Relaxed structures: Cd3SnS2Te2

In Cd3SnS2Te2 at 6 GPa, every Cd atom was replaced by Be, Mg, Hg or Pb. Each began in the structure of Cd3SnS2Te2, and the atoms and the lattice relaxed at 6 GPa within its symmetry.

Cd3SnS2Te2 (P3m1), at 6 GPa, relaxed in r2SCAN (our DFT code):
{"group": "P3m1", "cell": {"a": 4.139, "c": 15.22}, "sites": [["Cd", "1a", 0, 0, 0.768], ["Cd", "1c", "2/3", "1/3", 0.5061], ["Cd", "1c", "2/3", "1/3", 0.9749], ["S", "1a", 0, 0, 0.458], ["S", "1a", 0, 0, 0.931], ["Sn", "1a", 0, 0, 0.2706], ["Te", "1c", "2/3", "1/3", 0.1579], ["Te", "1c", "2/3", "1/3", 0.6875]]}

Cd3SnS2Te2 (P3m1), at 6 GPa, relaxed in vdW-DF3-opt2 (Quantum ESPRESSO):
{"group": "P3m1", "cell": {"a": 4.091, "c": 15.354}, "sites": [["Cd", "1a", 0, 0, 0.7695], ["Cd", "1c", "2/3", "1/3", 0.5058], ["Cd", "1c", "2/3", "1/3", 0.9782], ["S", "1a", 0, 0, 0.4554], ["S", "1a", 0, 0, 0.9298], ["Sn", "1a", 0, 0, 0.2721], ["Te", "1c", "2/3", "1/3", 0.1582], ["Te", "1c", "2/3", "1/3", 0.6851]]}

Cd3SnS2Te2 (P3m1), at 6 GPa, relaxed in WC (GPAW):
{"group": "P3m1", "cell": {"a": 4.061, "c": 15.222}, "sites": [["Cd", "1a", 0, 0, 0.7691], ["Cd", "1c", "2/3", "1/3", 0.5061], ["Cd", "1c", "2/3", "1/3", 0.978], ["S", "1a", 0, 0, 0.4564], ["S", "1a", 0, 0, 0.9294], ["Sn", "1a", 0, 0, 0.2721], ["Te", "1c", "2/3", "1/3", 0.1576], ["Te", "1c", "2/3", "1/3", 0.6854]]}

Cd3SnS2Te2 (P3m1), at 6 GPa, relaxed in r2SCAN+SOC (our DFT code):
{"group": "P3m1", "cell": {"a": 4.134, "c": 15.24}, "sites": [["Cd", "1a", 0, 0, 0.7682], ["Cd", "1c", "2/3", "1/3", 0.506], ["Cd", "1c", "2/3", "1/3", 0.9752], ["S", "1a", 0, 0, 0.458], ["S", "1a", 0, 0, 0.9309], ["Sn", "1a", 0, 0, 0.2706], ["Te", "1c", "2/3", "1/3", 0.1579], ["Te", "1c", "2/3", "1/3", 0.6873]]}

Cd3SnS2Te2 (P3m1), at 6 GPa, relaxed in LC-ωPBE+SOC (our DFT code):
{"group": "P3m1", "cell": {"a": 4.098, "c": 15.132}, "sites": [["Cd", "1a", 0, 0, 0.7679], ["Cd", "1c", "2/3", "1/3", 0.5078], ["Cd", "1c", "2/3", "1/3", 0.9729], ["S", "1a", 0, 0, 0.4613], ["S", "1a", 0, 0, 0.9311], ["Sn", "1a", 0, 0, 0.2676], ["Te", "1c", "2/3", "1/3", 0.156], ["Te", "1c", "2/3", "1/3", 0.6895]]}

Be3SnS2Te2 (P3m1), at 6 GPa, relaxed in r2SCAN (our DFT code):
{"group": "P3m1", "cell": {"a": 3.444, "c": 14.8}, "sites": [["Be", "1a", 0, 0, 0.7687], ["Be", "1c", "2/3", "1/3", 0.5285], ["Be", "1c", "2/3", "1/3", 0.9504], ["S", "1a", 0, 0, 0.4879], ["S", "1a", 0, 0, 0.9055], ["Sn", "1a", 0, 0, 0.3066], ["Te", "1c", "2/3", "1/3", 0.1131], ["Te", "1c", "2/3", "1/3", 0.6933]]}

Be3SnS2Te2 (P3m1), at 6 GPa, relaxed in PBEsol (our DFT code):
{"group": "P3m1", "cell": {"a": 3.412, "c": 14.604}, "sites": [["Be", "1a", 0, 0, 0.7703], ["Be", "1c", "2/3", "1/3", 0.5262], ["Be", "1c", "2/3", "1/3", 0.9531], ["S", "1a", 0, 0, 0.4859], ["S", "1a", 0, 0, 0.9081], ["Sn", "1a", 0, 0, 0.3013], ["Te", "1c", "2/3", "1/3", 0.1168], ["Te", "1c", "2/3", "1/3", 0.6923]]}

Be3SnS2Te2 (P3m1), at 6 GPa, relaxed in vdW-DF3-opt2 (Quantum ESPRESSO):
{"group": "P3m1", "cell": {"a": 3.436, "c": 14.739}, "sites": [["Be", "1a", 0, 0, 0.7699], ["Be", "1c", "2/3", "1/3", 0.527], ["Be", "1c", "2/3", "1/3", 0.9517], ["S", "1a", 0, 0, 0.4872], ["S", "1a", 0, 0, 0.907], ["Sn", "1a", 0, 0, 0.3033], ["Te", "1c", "2/3", "1/3", 0.115], ["Te", "1c", "2/3", "1/3", 0.6928]]}

Be3SnS2Te2 (P3m1), at 6 GPa, relaxed in r2SCAN+SOC (our DFT code):
{"group": "P3m1", "cell": {"a": 3.446, "c": 14.798}, "sites": [["Be", "1a", 0, 0, 0.7687], ["Be", "1c", "2/3", "1/3", 0.5285], ["Be", "1c", "2/3", "1/3", 0.9504], ["S", "1a", 0, 0, 0.488], ["S", "1a", 0, 0, 0.9056], ["Sn", "1a", 0, 0, 0.3066], ["Te", "1c", "2/3", "1/3", 0.1131], ["Te", "1c", "2/3", "1/3", 0.6933]]}

Be3SnS2Te2 (P3m1), at 6 GPa, relaxed in HSE06 (our DFT code):
{"group": "P3m1", "cell": {"a": 3.425, "c": 14.748}, "sites": [["Be", "1a", 0, 0, 0.769], ["Be", "1c", "2/3", "1/3", 0.5283], ["Be", "1c", "2/3", "1/3", 0.9508], ["S", "1a", 0, 0, 0.4876], ["S", "1a", 0, 0, 0.906], ["Sn", "1a", 0, 0, 0.3054], ["Te", "1c", "2/3", "1/3", 0.1138], ["Te", "1c", "2/3", "1/3", 0.6931]]}

Mg3SnS2Te2 (P3m1), at 6 GPa, relaxed in r2SCAN (our DFT code):
{"group": "P3m1", "cell": {"a": 4.056, "c": 14.832}, "sites": [["Mg", "1a", 0, 0, 0.77], ["Mg", "1c", "2/3", "1/3", 0.5078], ["Mg", "1c", "2/3", "1/3", 0.965], ["S", "1a", 0, 0, 0.4667], ["S", "1a", 0, 0, 0.9318], ["Sn", "1a", 0, 0, 0.2693], ["Te", "1c", "2/3", "1/3", 0.1513], ["Te", "1c", "2/3", "1/3", 0.6922]]}

Mg3SnS2Te2 (P3m1), at 6 GPa, relaxed in PBEsol (our DFT code):
{"group": "P3m1", "cell": {"a": 4.026, "c": 14.757}, "sites": [["Mg", "1a", 0, 0, 0.7708], ["Mg", "1c", "2/3", "1/3", 0.5068], ["Mg", "1c", "2/3", "1/3", 0.9659], ["S", "1a", 0, 0, 0.4646], ["S", "1a", 0, 0, 0.9327], ["Sn", "1a", 0, 0, 0.2706], ["Te", "1c", "2/3", "1/3", 0.1518], ["Te", "1c", "2/3", "1/3", 0.6907]]}

Mg3SnS2Te2 (P3m1), at 6 GPa, relaxed in vdW-DF3-opt2 (Quantum ESPRESSO):
{"group": "P3m1", "cell": {"a": 4.042, "c": 14.83}, "sites": [["Mg", "1a", 0, 0, 0.7704], ["Mg", "1c", "2/3", "1/3", 0.5072], ["Mg", "1c", "2/3", "1/3", 0.9657], ["S", "1a", 0, 0, 0.4656], ["S", "1a", 0, 0, 0.932], ["Sn", "1a", 0, 0, 0.2707], ["Te", "1c", "2/3", "1/3", 0.1513], ["Te", "1c", "2/3", "1/3", 0.6911]]}

Mg3SnS2Te2 (P3m1), at 6 GPa, relaxed in r2SCAN+SOC (our DFT code):
{"group": "P3m1", "cell": {"a": 4.056, "c": 14.83}, "sites": [["Mg", "1a", 0, 0, 0.77], ["Mg", "1c", "2/3", "1/3", 0.5077], ["Mg", "1c", "2/3", "1/3", 0.9649], ["S", "1a", 0, 0, 0.4667], ["S", "1a", 0, 0, 0.9318], ["Sn", "1a", 0, 0, 0.2693], ["Te", "1c", "2/3", "1/3", 0.1513], ["Te", "1c", "2/3", "1/3", 0.6922]]}

Mg3SnS2Te2 (P3m1), at 6 GPa, relaxed in HSE06 (our DFT code):
{"group": "P3m1", "cell": {"a": 4.053, "c": 14.825}, "sites": [["Mg", "1a", 0, 0, 0.7703], ["Mg", "1c", "2/3", "1/3", 0.5079], ["Mg", "1c", "2/3", "1/3", 0.9645], ["S", "1a", 0, 0, 0.4666], ["S", "1a", 0, 0, 0.9322], ["Sn", "1a", 0, 0, 0.2687], ["Te", "1c", "2/3", "1/3", 0.1512], ["Te", "1c", "2/3", "1/3", 0.6926]]}

Mg3SnS2Te2 (P3m1), at 6 GPa, relaxed in LC-ωPBE+SOC (our DFT code):
{"group": "P3m1", "cell": {"a": 4.031, "c": 14.773}, "sites": [["Mg", "1a", 0, 0, 0.7707], ["Mg", "1c", "2/3", "1/3", 0.509], ["Mg", "1c", "2/3", "1/3", 0.9624], ["S", "1a", 0, 0, 0.4689], ["S", "1a", 0, 0, 0.933], ["Sn", "1a", 0, 0, 0.2655], ["Te", "1c", "2/3", "1/3", 0.1499], ["Te", "1c", "2/3", "1/3", 0.6945]]}

Hg3SnS2Te2 (P3m1), at 6 GPa, relaxed in r2SCAN (our DFT code):
{"group": "P3m1", "cell": {"a": 4.153, "c": 15.306}, "sites": [["Hg", "1a", 0, 0, 0.7684], ["Hg", "1c", "2/3", "1/3", 0.5051], ["Hg", "1c", "2/3", "1/3", 0.9772], ["S", "1a", 0, 0, 0.4562], ["S", "1a", 0, 0, 0.9304], ["Sn", "1a", 0, 0, 0.2711], ["Te", "1c", "2/3", "1/3", 0.1596], ["Te", "1c", "2/3", "1/3", 0.686]]}

Hg3SnS2Te2 (P3m1), at 6 GPa, relaxed in PBEsol (our DFT code):
{"group": "P3m1", "cell": {"a": 4.058, "c": 15.448}, "sites": [["Hg", "1a", 0, 0, 0.7707], ["Hg", "1c", "2/3", "1/3", 0.5049], ["Hg", "1c", "2/3", "1/3", 0.9824], ["S", "1a", 0, 0, 0.4538], ["S", "1a", 0, 0, 0.9276], ["Sn", "1a", 0, 0, 0.2726], ["Te", "1c", "2/3", "1/3", 0.1593], ["Te", "1c", "2/3", "1/3", 0.6827]]}

Hg3SnS2Te2 (P3m1), at 6 GPa, relaxed in vdW-DF3-opt2 (Quantum ESPRESSO):
{"group": "P3m1", "cell": {"a": 4.079, "c": 15.692}, "sites": [["Hg", "1a", 0, 0, 0.7718], ["Hg", "1c", "2/3", "1/3", 0.5048], ["Hg", "1c", "2/3", "1/3", 0.9843], ["S", "1a", 0, 0, 0.4514], ["S", "1a", 0, 0, 0.9274], ["Sn", "1a", 0, 0, 0.2726], ["Te", "1c", "2/3", "1/3", 0.1602], ["Te", "1c", "2/3", "1/3", 0.6815]]}

Hg3SnS2Te2 (P3m1), at 6 GPa, relaxed in r2SCAN+SOC (our DFT code):
{"group": "P3m1", "cell": {"a": 4.132, "c": 15.328}, "sites": [["Hg", "1a", 0, 0, 0.7688], ["Hg", "1c", "2/3", "1/3", 0.5051], ["Hg", "1c", "2/3", "1/3", 0.9778], ["S", "1a", 0, 0, 0.4569], ["S", "1a", 0, 0, 0.9296], ["Sn", "1a", 0, 0, 0.2712], ["Te", "1c", "2/3", "1/3", 0.159], ["Te", "1c", "2/3", "1/3", 0.6857]]}

Hg3SnS2Te2 (P3m1), at 6 GPa, relaxed in HSE06 (our DFT code):
{"group": "P3m1", "cell": {"a": 4.162, "c": 15.237}, "sites": [["Hg", "1a", 0, 0, 0.7672], ["Hg", "1c", "2/3", "1/3", 0.5056], ["Hg", "1c", "2/3", "1/3", 0.9758], ["S", "1a", 0, 0, 0.4574], ["S", "1a", 0, 0, 0.9308], ["Sn", "1a", 0, 0, 0.2705], ["Te", "1c", "2/3", "1/3", 0.1595], ["Te", "1c", "2/3", "1/3", 0.6872]]}

Pb3SnS2Te2 (P3m1), at 6 GPa, relaxed in r2SCAN (our DFT code):
{"group": "P3m1", "cell": {"a": 3.455, "c": 21.052}, "sites": [["Pb", "1a", 0, 0, 0.79], ["Pb", "1c", "2/3", "1/3", 0.0039], ["Pb", "1c", "2/3", "1/3", 0.4994], ["S", "1a", 0, 0, 0.4165], ["S", "1a", 0, 0, 0.9224], ["Sn", "1a", 0, 0, 0.2916], ["Te", "1c", "2/3", "1/3", 0.1679], ["Te", "1c", "2/3", "1/3", 0.6623]]}

Pb3SnS2Te2 (P3m1), at 6 GPa, relaxed in PBEsol (our DFT code):
{"group": "P3m1", "cell": {"a": 3.393, "c": 20.811}, "sites": [["Pb", "1a", 0, 0, 0.7906], ["Pb", "1c", "2/3", "1/3", 0.0052], ["Pb", "1c", "2/3", "1/3", 0.5012], ["S", "1a", 0, 0, 0.4155], ["S", "1a", 0, 0, 0.9209], ["Sn", "1a", 0, 0, 0.292], ["Te", "1c", "2/3", "1/3", 0.1669], ["Te", "1c", "2/3", "1/3", 0.6616]]}

Pb3SnS2Te2 (P3m1), at 6 GPa, relaxed in vdW-DF3-opt2 (Quantum ESPRESSO):
{"group": "P3m1", "cell": {"a": 3.427, "c": 20.959}, "sites": [["Pb", "1a", 0, 0, 0.7905], ["Pb", "1c", "2/3", "1/3", 0.0051], ["Pb", "1c", "2/3", "1/3", 0.5013], ["S", "1a", 0, 0, 0.4161], ["S", "1a", 0, 0, 0.9212], ["Sn", "1a", 0, 0, 0.2921], ["Te", "1c", "2/3", "1/3", 0.1663], ["Te", "1c", "2/3", "1/3", 0.6614]]}

Pb3SnS2Te2 (P3m1), at 6 GPa, relaxed in WC (GPAW):
{"group": "P3m1", "cell": {"a": 3.392, "c": 20.777}, "sites": [["Pb", "1a", 0, 0, 0.7908], ["Pb", "1c", "2/3", "1/3", 0.0056], ["Pb", "1c", "2/3", "1/3", 0.5013], ["S", "1a", 0, 0, 0.4153], ["S", "1a", 0, 0, 0.9211], ["Sn", "1a", 0, 0, 0.2917], ["Te", "1c", "2/3", "1/3", 0.1669], ["Te", "1c", "2/3", "1/3", 0.6613]]}

Pb3SnS2Te2 (P3m1), at 6 GPa, relaxed in r2SCAN+SOC (our DFT code):
{"group": "P3m1", "cell": {"a": 3.452, "c": 21.03}, "sites": [["Pb", "1a", 0, 0, 0.7905], ["Pb", "1c", "2/3", "1/3", 0.004], ["Pb", "1c", "2/3", "1/3", 0.4994], ["S", "1a", 0, 0, 0.416], ["S", "1a", 0, 0, 0.9223], ["Sn", "1a", 0, 0, 0.2919], ["Te", "1c", "2/3", "1/3", 0.1681], ["Te", "1c", "2/3", "1/3", 0.6617]]}

Pb3SnS2Te2 (P3m1), at 6 GPa, relaxed in HSE06 (our DFT code):
{"group": "P3m1", "cell": {"a": 3.434, "c": 21.05}, "sites": [["Pb", "1a", 0, 0, 0.7894], ["Pb", "1c", "2/3", "1/3", 0.0035], ["Pb", "1c", "2/3", "1/3", 0.4994], ["S", "1a", 0, 0, 0.4169], ["S", "1a", 0, 0, 0.9224], ["Sn", "1a", 0, 0, 0.2915], ["Te", "1c", "2/3", "1/3", 0.1682], ["Te", "1c", "2/3", "1/3", 0.6627]]}
